Relaxed structures: Sr2PbZrO6

Hydrostatic pressure was applied to Sr2PbZrO6. The atoms and the lattice relaxed at each pressure.

Sr2PbZrO6 (Fm-3m), unstable to distortion according to a learned potential, relaxed in SCAN (VASP):
{"group": "Fm-3m", "cell": {"a": 8.382}, "sites": [["O", "24e", 0, 0, 0.2454], ["Pb", "4b", 0, 0, 0.5], ["Sr", "8c", 0.25, 0.25, 0.25], ["Zr", "4a", 0, 0, 0]]}

Sr2PbZrO6 (Fm-3m), at 2.5 GPa, relaxed in r2SCAN (VASP):
{"group": "Fm-3m", "cell": {"a": 8.331}, "sites": [["O", "24e", 0, 0, 0.2463], ["Pb", "4b", 0, 0, 0.5], ["Sr", "8c", 0.25, 0.25, 0.25], ["Zr", "4a", 0, 0, 0]]}

Sr2PbZrO6 (Fm-3m), at 2.5 GPa, relaxed in PBEsol (VASP):
{"group": "Fm-3m", "cell": {"a": 8.305}, "sites": [["O", "24e", 0, 0, 0.2459], ["Pb", "4b", 0, 0, 0.5], ["Sr", "8c", 0.25, 0.25, 0.25], ["Zr", "4a", 0, 0, 0]]}

Sr2PbZrO6 (Fm-3m), at 2.5 GPa, relaxed in SCAN (VASP):
{"group": "Fm-3m", "cell": {"a": 8.338}, "sites": [["O", "24e", 0, 0, 0.2455], ["Pb", "4b", 0, 0, 0.5], ["Sr", "8c", 0.25, 0.25, 0.25], ["Zr", "4a", 0, 0, 0]]}

Sr2PbZrO6 (Fm-3m), at 5 GPa, relaxed in r2SCAN (VASP):
{"group": "Fm-3m", "cell": {"a": 8.289}, "sites": [["O", "24e", 0, 0, 0.2464], ["Pb", "4b", 0, 0, 0.5], ["Sr", "8c", 0.25, 0.25, 0.25], ["Zr", "4a", 0, 0, 0]]}

Sr2PbZrO6 (Fm-3m), at 5 GPa, relaxed in PBEsol (VASP):
{"group": "Fm-3m", "cell": {"a": 8.263}, "sites": [["O", "24e", 0, 0, 0.246], ["Pb", "4b", 0, 0, 0.5], ["Sr", "8c", 0.25, 0.25, 0.25], ["Zr", "4a", 0, 0, 0]]}

Sr2PbZrO6 (Fm-3m), at 5 GPa, relaxed in SCAN (VASP):
{"group": "Fm-3m", "cell": {"a": 8.298}, "sites": [["O", "24e", 0, 0, 0.2456], ["Pb", "4b", 0, 0, 0.5], ["Sr", "8c", 0.25, 0.25, 0.25], ["Zr", "4a", 0, 0, 0]]}

Sr2PbZrO6 (Fm-3m), at 7.5 GPa, relaxed in r2SCAN (VASP):
{"group": "Fm-3m", "cell": {"a": 8.25}, "sites": [["O", "24e", 0, 0, 0.2465], ["Pb", "4b", 0, 0, 0.5], ["Sr", "8c", 0.25, 0.25, 0.25], ["Zr", "4a", 0, 0, 0]]}

Sr2PbZrO6 (Fm-3m), at 7.5 GPa, relaxed in PBEsol (VASP):
{"group": "Fm-3m", "cell": {"a": 8.224}, "sites": [["O", "24e", 0, 0, 0.2461], ["Pb", "4b", 0, 0, 0.5], ["Sr", "8c", 0.25, 0.25, 0.25], ["Zr", "4a", 0, 0, 0]]}

Sr2PbZrO6 (Fm-3m), at 7.5 GPa, relaxed in SCAN (VASP):
{"group": "Fm-3m", "cell": {"a": 8.26}, "sites": [["O", "24e", 0, 0, 0.2456], ["Pb", "4b", 0, 0, 0.5], ["Sr", "8c", 0.25, 0.25, 0.25], ["Zr", "4a", 0, 0, 0]]}
